Relaxed structures: BaSrZr2O6

Hydrostatic pressure was applied to BaSrZr2O6. The atoms and the lattice relaxed at each pressure.

BaSrZr2O6 (P4/mmm), unstable to distortion according to a learned potential, relaxed in LDA (VASP):
{"group": "P4/mmm", "cell": {"a": 4.132, "c": 8.262}, "sites": [["Ba", "1c", 0.5, 0.5, 0], ["O", "1a", 0, 0, 0], ["O", "1b", 0, 0, 0.5], ["O", "4i", 0, 0.5, 0.2571], ["Sr", "1d", 0.5, 0.5, 0.5], ["Zr", "2g", 0, 0, 0.2533]]}

BaSrZr2O6 (P4/mmm), at 3 GPa, relaxed in LDA (VASP):
{"group": "P4/mmm", "cell": {"a": 4.109, "c": 8.217}, "sites": [["Ba", "1c", 0.5, 0.5, 0], ["O", "1a", 0, 0, 0], ["O", "1b", 0, 0, 0.5], ["O", "4i", 0, 0.5, 0.2573], ["Sr", "1d", 0.5, 0.5, 0.5], ["Zr", "2g", 0, 0, 0.2532]]}

BaSrZr2O6 (P4/mmm), at 6 GPa, relaxed in LDA (VASP):
{"group": "P4/mmm", "cell": {"a": 4.088, "c": 8.174}, "sites": [["Ba", "1c", 0.5, 0.5, 0], ["O", "1a", 0, 0, 0], ["O", "1b", 0, 0, 0.5], ["O", "4i", 0, 0.5, 0.2575], ["Sr", "1d", 0.5, 0.5, 0.5], ["Zr", "2g", 0, 0, 0.2532]]}

BaSrZr2O6 (P4/mmm), at 12 GPa, relaxed in LDA (VASP):
{"group": "P4/mmm", "cell": {"a": 4.05, "c": 8.097}, "sites": [["Ba", "1c", 0.5, 0.5, 0], ["O", "1a", 0, 0, 0], ["O", "1b", 0, 0, 0.5], ["O", "4i", 0, 0.5, 0.258], ["Sr", "1d", 0.5, 0.5, 0.5], ["Zr", "2g", 0, 0, 0.2531]]}
